Relaxed structures: Zr3HfO8

The amount of N in Zr3HfO8 was varied, by putting it in place of one O atom (site 1 of 6) in cells of 24 and 12 atoms. In each cell the atoms and the lattice relaxed.

N substituting for O (site 1 of 6) in Zr3HfO8 (Pmm2), 6.25% N, spin-polarized, relaxed in r2SCAN (VASP):
24
Lattice="-3.4508 0.0286 5.187 3.4508 0.0286 5.187 0 7.6337 0.0401" pbc="T T T"
O -0.003 3.46 1.658
N -0.003 7.255 1.678
Hf -1.753 0.252 2.681
Hf 1.748 0.252 2.681
Zr -1.725 4.037 2.666
Zr 1.72 4.037 2.666
O -1.725 2.103 3.638
O 1.72 2.103 3.638
O -1.715 5.941 3.592
O 1.709 5.941 3.592
O -0.003 0.201 4.182
O -0.003 4.008 4.184
Zr -0.003 2.127 5.144
Zr -0.003 5.955 5.151
O -1.709 5.326 6.115
O 1.704 5.326 6.115
O -1.752 1.557 6.17
O 1.747 1.557 6.17
O -0.003 3.432 6.863
O -0.003 7.317 6.895
O -0.003 0.234 9.385
O -0.003 4.042 9.354
Zr -0.003 2.188 10.324
Zr -0.003 5.968 10.315

N substituting for O (site 1 of 6) in Zr3HfO8 (Pmm2), 6.25% N, spin-polarized, relaxed in PBEsol (VASP):
24
Lattice="-3.4253 0.0258 5.1506 3.4253 0.0258 5.1506 0 7.6399 0.0357" pbc="T T T"
O -0.003 3.437 1.649
N -0.003 7.264 1.639
Hf -1.732 0.255 2.663
Hf 1.727 0.255 2.663
Zr -1.713 4.046 2.653
Zr 1.707 4.046 2.653
O -1.71 2.111 3.616
O 1.704 2.111 3.616
O -1.701 5.948 3.575
O 1.696 5.948 3.575
O -0.003 0.205 4.142
O -0.003 4.019 4.15
Zr -0.003 2.139 5.098
Zr -0.003 5.966 5.112
O -1.733 1.543 6.125
O 1.728 1.543 6.125
O -1.701 5.314 6.076
O 1.696 5.314 6.076
O -0.003 3.418 6.809
O -0.003 7.295 6.839
O -0.003 0.236 9.312
O -0.003 4.043 9.284
Zr -0.003 5.978 10.232
Zr -0.003 2.186 10.251

N substituting for O (site 1 of 6) in Zr3HfO8 (Pmm2), 12.5% N, spin-polarized, relaxed in r2SCAN (VASP):
12
Lattice="-3.442 0 0.0001 0.0002 0.0493 -5.1745 0.0001 -7.7183 0.0695" pbc="T T T"
O -1.734 -5.241 -4.243
O -1.734 -1.481 -4.155
N -0.014 -7.271 -3.452
O -0.013 -3.389 -3.479
Zr -1.733 -4.052 -2.487
Hf -1.735 -0.248 -2.456
O -1.735 -5.986 -1.572
O -1.735 -2.116 -1.497
O -0.014 -4.03 -0.997
O -0.013 -0.186 -0.954
Zr -0.013 -5.977 -0.028
Zr -0.014 -2.159 -0.023

N substituting for O (site 1 of 6) in Zr3HfO8 (Pmm2), 12.5% N, spin-polarized, relaxed in PBEsol (VASP):
12
Lattice="-3.4212 0 0 0 0.0441 -5.1391 -0.0001 -7.7103 0.0614" pbc="T T T"
O -1.724 -5.234 -4.21
O -1.724 -1.479 -4.128
N -0.013 -7.269 -3.45
O -0.014 -3.378 -3.461
Zr -1.724 -4.054 -2.467
Hf -1.724 -0.249 -2.443
O -1.724 -5.981 -1.557
O -1.724 -2.118 -1.485
O -0.013 -4.029 -0.996
O -0.014 -0.189 -0.952
Zr -0.013 -5.979 -0.033
Zr -0.014 -2.16 -0.029
